Relaxed structures: AgCuFe2O4

One point defect at a time was put into AgCuFe2O4: O vacancy (3-fold site); Cu-on-Fe antisite; Ag-on-Fe antisite. The perfect cell has 32 atoms. Its lattice was held, and the atoms relaxed.

A neutral O vacancy (3-fold site) in AgCuFe2O4 (P-6m2), 32-atom cell, spin-polarized, relaxed in r2SCAN (doubtful: the result may have an error that comes from the set-up or the analysis):
{"group": "P3m1", "cell": {"a": 6.053, "c": 11.971}, "sites": [["Ag", "1b", "1/3", "2/3", 0.0209], ["Ag", "3d", 0.333, 0.1665, 0.9988], ["Cu", "1a", 0, 0, 0.5025], ["Cu", "3d", 0.0095, 0.5047, 0.4974], ["Fe", "1c", "2/3", "1/3", 0.2568], ["Fe", "1c", "2/3", "1/3", 0.7362], ["Fe", "3d", 0.1655, 0.331, 0.2606], ["Fe", "3d", 0.1681, 0.3362, 0.7409], ["O", "1a", 0, 0, 0.3512], ["O", "1a", 0, 0, 0.6542], ["O", "1b", "1/3", "2/3", 0.8295], ["O", "3d", 0.0016, 0.5008, 0.6503], ["O", "3d", 0.0041, 0.502, 0.3435], ["O", "3d", 0.3319, 0.1659, 0.1727], ["O", "3d", 0.3355, 0.1678, 0.8254]]}

A neutral O vacancy (3-fold site) in AgCuFe2O4 (P-6m2), 32-atom cell, spin-polarized, relaxed in PBEsol (doubtful):
{"group": "P3m1", "cell": {"a": 5.594, "c": 12.069}, "sites": [["Ag", "1b", "1/3", "2/3", 0.0585], ["Ag", "3d", 0.3333, 0.1666, 0.9974], ["Cu", "1a", 0, 0, 0.4986], ["Cu", "3d", 0.0025, 0.5012, 0.4977], ["Fe", "1c", "2/3", "1/3", 0.259], ["Fe", "1c", "2/3", "1/3", 0.7362], ["Fe", "3d", 0.1716, 0.3432, 0.7378], ["Fe", "3d", 0.1772, 0.3545, 0.2571], ["O", "1a", 0, 0, 0.3455], ["O", "1a", 0, 0, 0.6538], ["O", "1b", "1/3", "2/3", 0.824], ["O", "3d", 0.0037, 0.5018, 0.3446], ["O", "3d", 0.3326, 0.1663, 0.8177], ["O", "3d", 0.3331, 0.1665, 0.1788], ["O", "3d", 0.5005, 0.0011, 0.6503]]}

A neutral Cu-on-Fe antisite in AgCuFe2O4 (P-6m2), 32-atom cell, spin-polarized, relaxed in r2SCAN (doubtful):
{"group": "P3m1", "cell": {"a": 6.053, "c": 11.971}, "sites": [["Ag", "1a", 0, 0, 0.9999], ["Ag", "3d", 0.0002, 0.5001, 0.0016], ["Cu", "1b", "1/3", "2/3", 0.2611], ["Cu", "1c", "2/3", "1/3", 0.5002], ["Cu", "3d", 0.1673, 0.3346, 0.4985], ["Fe", "1b", "1/3", "2/3", 0.7395], ["Fe", "3d", 0.3335, 0.1667, 0.7396], ["Fe", "3d", 0.3338, 0.1669, 0.26], ["O", "1a", 0, 0, 0.174], ["O", "1a", 0, 0, 0.825], ["O", "1c", "2/3", "1/3", 0.3485], ["O", "1c", "2/3", "1/3", 0.6523], ["O", "3d", 0.0005, 0.5003, 0.8261], ["O", "3d", 0.0006, 0.5003, 0.176], ["O", "3d", 0.1669, 0.3338, 0.651], ["O", "3d", 0.1669, 0.3338, 0.347]]}

A neutral Cu-on-Fe antisite in AgCuFe2O4 (P-6m2), 32-atom cell, spin-polarized, relaxed in PBEsol (doubtful):
{"group": "P3m1", "cell": {"a": 5.594, "c": 12.069}, "sites": [["Ag", "1c", "2/3", "1/3", 0], ["Ag", "3d", 0.1672, 0.3345, 0.0003], ["Cu", "1a", 0, 0, 0.2615], ["Cu", "1b", "1/3", "2/3", 0.5003], ["Cu", "3d", 0.3401, 0.17, 0.5001], ["Fe", "1a", 0, 0, 0.7381], ["Fe", "3d", 0.0009, 0.5004, 0.2616], ["Fe", "3d", 0.5, 0, 0.7383], ["O", "1b", "1/3", "2/3", 0.3479], ["O", "1b", "1/3", "2/3", 0.6529], ["O", "1c", "2/3", "1/3", 0.1783], ["O", "1c", "2/3", "1/3", 0.821], ["O", "3d", 0.1665, 0.3331, 0.8209], ["O", "3d", 0.175, 0.35, 0.1775], ["O", "3d", 0.3334, 0.1667, 0.6529], ["O", "3d", 0.3502, 0.1751, 0.3485]]}

A neutral Ag-on-Fe antisite in AgCuFe2O4 (P-6m2), 32-atom cell, spin-polarized, relaxed in PBEsol (doubtful):
{"group": "P3m1", "cell": {"a": 5.594, "c": 12.069}, "sites": [["Ag", "1a", 0, 0, 0.2606], ["Ag", "1c", "2/3", "1/3", 0.0001], ["Ag", "3d", 0.1677, 0.3353, 0.9972], ["Cu", "1b", "1/3", "2/3", 0.5004], ["Cu", "3d", 0.3468, 0.1734, 0.5029], ["Fe", "1a", 0, 0, 0.7385], ["Fe", "3d", 0.0005, 0.5002, 0.7388], ["Fe", "3d", 0.0012, 0.5006, 0.2612], ["O", "1b", "1/3", "2/3", 0.3478], ["O", "1b", "1/3", "2/3", 0.653], ["O", "1c", "2/3", "1/3", 0.1785], ["O", "1c", "2/3", "1/3", 0.8212], ["O", "3d", 0.1663, 0.3327, 0.8207], ["O", "3d", 0.1849, 0.3697, 0.1718], ["O", "3d", 0.3331, 0.1666, 0.6544], ["O", "3d", 0.3688, 0.1844, 0.353]]}
